Computed properties of Nb2Mo3 (C2/m)

The starting structure is that of Mo (Im-3m), with 2/5 of the Mo replaced by Nb in one ordered arrangement.

How was it computed?
Structure relaxed by PBE in the program VASP. Relaxed separately: the machine-learned potential PET-MAD-S 1.6.

Computing times, on virtual CPUs of a shared server
Method | k-points | One run
PBE (VASP) | 9×9×14 | 3.7 min on 2 CPUs
PET-MAD-S 1.6 | n/a | under 1 s on 1 CPU
One run is the wall time to compute the 5-atom cell from scratch, at fixed geometry with those k-points, plus any analysis of its bands, orbitals and charges, which differs between methods.

The density of states is a broadened average over interpolated bands, and can be 20% or more from the value at the Fermi level itself.

Where are the atoms?
data_Nb2Mo3
_symmetry_space_group_name_H-M 'C2/m'
_symmetry_Int_Tables_number 12
_cell_length_a 13.227
_cell_length_b 4.531
_cell_length_c 2.796
_cell_angle_alpha 90
_cell_angle_beta 98.13
_cell_angle_gamma 90
loop_
_atom_site_label
_atom_site_fract_x
_atom_site_fract_y
_atom_site_fract_z
Nb1 0.1012 0 0.396
Mo1 0.299 0 0.1934
Mo2 0 0.5 0

What does the calculation predict?
Property | Method and value
Formation energy (eV/atom) | PBE gives −0.090, PET-MAD-S 1.6 gives −0.045
Volume per atom (Å³) | PBE gives 16.59, PET-MAD-S 1.6 gives 16.61
Bulk modulus (GPa) | PET-MAD-S 1.6 gives 155
Density of states at E_F (states/eV per atom) | PBE gives 0.55
Highest phonon at Γ (cm⁻¹) | PBE gives 243, PET-MAD-S 1.6 gives 204

It has no band gap in PBE, and the states at the Fermi level are mainly Mo d and Nb d.

What is known of its stability?
At 0 K, PBE finds no imaginary vibration at the zone centre.